Relaxed structures: MoSeTe

The amount of As in strained MoSeTe was varied, by putting it in place of one Se atom in cells of 24 and 12 atoms. In each cell the atoms and the lattice normal to the strained plane relaxed.

As substituting for Se in MoSeTe (P-6m2), under -0.75% of biaxial strain in the (0001) plane, 12.5% As, relaxed in rev-vdW-DF2 (VASP):
{"group": "P3m1", "cell": {"a": 6.716, "c": 13.418}, "sites": [["As", "1b", "1/3", "2/3", 0.6267], ["Mo", "1a", 0, 0, 0.5046], ["Mo", "1b", "1/3", "2/3", 0.9964], ["Mo", "3d", 0.0001, 0.5001, 0.5038], ["Mo", "3d", 0.3342, 0.1671, 0.9962], ["Se", "1b", "1/3", "2/3", 0.3806], ["Se", "3d", 0.3312, 0.1656, 0.3802], ["Se", "3d", 0.3342, 0.1671, 0.6262], ["Te", "1a", 0, 0, 0.1369], ["Te", "1a", 0, 0, 0.8564], ["Te", "3d", 0.0012, 0.5006, 0.8556], ["Te", "3d", 0.5, 0.0001, 0.1375]]}

As substituting for Se in MoSeTe (P-6m2), under -0.75% of biaxial strain in the (0001) plane, 25% As, relaxed in rev-vdW-DF2 (VASP):
12
Lattice="1.679 2.9082 0 -3.3581 0 0 0 0 26.9264" pbc="T T T"
Mo 0 0 0.062
Te -1.679 0.969 1.957
Se 0 0 5.177
Mo -1.679 0.969 6.847
As 0 0 8.527
Te -1.679 0.969 11.421
Mo 0 0 13.322
Te -1.679 0.969 15.209
Se 0 0 18.498
Mo -1.679 0.969 20.158
Se 0 0 21.817
Te -1.679 0.969 25.101
